Relaxed structures: BaPdZnGa

In BaPdZnGa, every Zn atom was replaced by Al, Cu or In. Each began in the structure of BaPdZnGa, and the atoms and the lattice relaxed within its symmetry.

BaPdZnGa (R3m), relaxed in PBEsol (our DFT code):
{"group": "R3m", "cell": {"a": 4.398, "c": 17.083}, "sites": [["Ba", "3a", 0, 0, 0.0003], ["Ga", "3a", 0, 0, 0.5202], ["Pd", "3a", 0, 0, 0.1873], ["Zn", "3a", 0, 0, 0.8108]]}

BaPdZnGa (R3m), relaxed in SCAN+rVV10 (VASP):
{"group": "R3m", "cell": {"a": 4.381, "c": 17.283}, "sites": [["Ba", "3a", 0, 0, 0.9996], ["Ga", "3a", 0, 0, 0.4824], ["Pd", "3a", 0, 0, 0.8108], ["Zn", "3a", 0, 0, 0.1885]]}

BaPdZnGa (R3m), relaxed in r2SCAN+SOC (our DFT code):
{"group": "R3m", "cell": {"a": 4.423, "c": 17.413}, "sites": [["Ba", "3a", 0, 0, 0.0006], ["Ga", "3a", 0, 0, 0.5178], ["Pd", "3a", 0, 0, 0.1883], ["Zn", "3a", 0, 0, 0.8121]]}

BaPdAlGa (R3m), relaxed in PBEsol (our DFT code):
{"group": "R3m", "cell": {"a": 4.381, "c": 17.787}, "sites": [["Al", "3a", 0, 0, 0.8081], ["Ba", "3a", 0, 0, 0.9995], ["Ga", "3a", 0, 0, 0.5297], ["Pd", "3a", 0, 0, 0.1814]]}

BaPdAlGa (R3m), relaxed in SCAN+rVV10 (VASP):
{"group": "R3m", "cell": {"a": 4.365, "c": 18.009}, "sites": [["Al", "3a", 0, 0, 0.1913], ["Ba", "3a", 0, 0, 0.0004], ["Ga", "3a", 0, 0, 0.4718], ["Pd", "3a", 0, 0, 0.8178]]}

BaPdAlGa (R3m), relaxed in r2SCAN+SOC (our DFT code):
{"group": "R3m", "cell": {"a": 4.411, "c": 18.093}, "sites": [["Al", "3a", 0, 0, 0.1906], ["Ba", "3a", 0, 0, 0.9999], ["Ga", "3a", 0, 0, 0.4734], ["Pd", "3a", 0, 0, 0.8174]]}

BaPdCuGa (R3m), relaxed in SCAN+rVV10 (VASP):
{"group": "R3m", "cell": {"a": 4.345, "c": 16.699}, "sites": [["Ba", "3a", 0, 0, 0.9974], ["Cu", "3a", 0, 0, 0.1847], ["Ga", "3a", 0, 0, 0.493], ["Pd", "3a", 0, 0, 0.8061]]}

BaPdCuGa (R3m), relaxed in r2SCAN+SOC (our DFT code):
{"group": "R3m", "cell": {"a": 4.38, "c": 16.853}, "sites": [["Ba", "3a", 0, 0, 0.0028], ["Cu", "3a", 0, 0, 0.8155], ["Ga", "3a", 0, 0, 0.5066], ["Pd", "3a", 0, 0, 0.1937]]}

BaPdInGa (R3m), relaxed in PBEsol (our DFT code):
{"group": "R3m", "cell": {"a": 4.477, "c": 18.019}, "sites": [["Ba", "3a", 0, 0, 0.0044], ["Ga", "3a", 0, 0, 0.4644], ["In", "3a", 0, 0, 0.2033], ["Pd", "3a", 0, 0, 0.8091]]}

BaPdInGa (R3m), relaxed in SCAN+rVV10 (VASP):
{"group": "R3m", "cell": {"a": 4.478, "c": 18.131}, "sites": [["Ba", "3a", 0, 0, 0.996], ["Ga", "3a", 0, 0, 0.5334], ["In", "3a", 0, 0, 0.7978], ["Pd", "3a", 0, 0, 0.1915]]}

BaPdInGa (R3m), relaxed in r2SCAN+SOC (our DFT code):
{"group": "R3m", "cell": {"a": 4.512, "c": 18.366}, "sites": [["Ba", "3a", 0, 0, 0.0041], ["Ga", "3a", 0, 0, 0.4656], ["In", "3a", 0, 0, 0.2022], ["Pd", "3a", 0, 0, 0.8095]]}

BaPdAlGa (R3m), held on the lattice of BaPdZnGa, relaxed in r2SCAN (our DFT code):
{"group": "R3m", "cell": {"a": 4.426, "c": 17.403}, "sites": [["Al", "3a", 0, 0, 0.808], ["Ba", "3a", 0, 0, 0.0005], ["Ga", "3a", 0, 0, 0.5262], ["Pd", "3a", 0, 0, 0.1839]]}

BaPdAlGa (R3m), held on the lattice of BaPdZnGa, relaxed in PBEsol (our DFT code):
{"group": "R3m", "cell": {"a": 4.398, "c": 17.083}, "sites": [["Al", "3a", 0, 0, 0.8068], ["Ba", "3a", 0, 0, 0.9999], ["Ga", "3a", 0, 0, 0.529], ["Pd", "3a", 0, 0, 0.183]]}

BaPdAlGa (R3m), held on the lattice of BaPdZnGa, relaxed in SCAN+rVV10 (VASP):
{"group": "R3m", "cell": {"a": 4.382, "c": 17.291}, "sites": [["Al", "3a", 0, 0, 0.1924], ["Ba", "3a", 0, 0, 0.9999], ["Ga", "3a", 0, 0, 0.4725], ["Pd", "3a", 0, 0, 0.8165]]}

BaPdAlGa (R3m), held on the lattice of BaPdZnGa, relaxed in r2SCAN+SOC (our DFT code):
{"group": "R3m", "cell": {"a": 4.423, "c": 17.413}, "sites": [["Al", "3a", 0, 0, 0.8081], ["Ba", "3a", 0, 0, 0.0005], ["Ga", "3a", 0, 0, 0.5262], ["Pd", "3a", 0, 0, 0.1839]]}
